Relaxed structures: MnSb

The crystal structure of MnSb was changed from P63/mmc to wurtzite, zinc blende or Pnma. The composition was held, and the atoms and the lattice relaxed within each structure's symmetry.

MnSb (P63/mmc), started as wurtzite, spin-polarized, relaxed in PBEsol (VASP):
{"group": "P6_3/mmc", "cell": {"a": 4.613, "c": 5.365}, "sites": [["Mn", "2d", "1/3", "2/3", 0.75], ["Sb", "2c", "1/3", "2/3", 0.25]]}

MnSb (F-43m), spin-polarized, relaxed in PBEsol (VASP):
{"group": "F-43m", "cell": {"a": 6.071}, "sites": [["Mn", "4a", 0, 0, 0], ["Sb", "4d", 0.25, 0.25, 0.75]]}
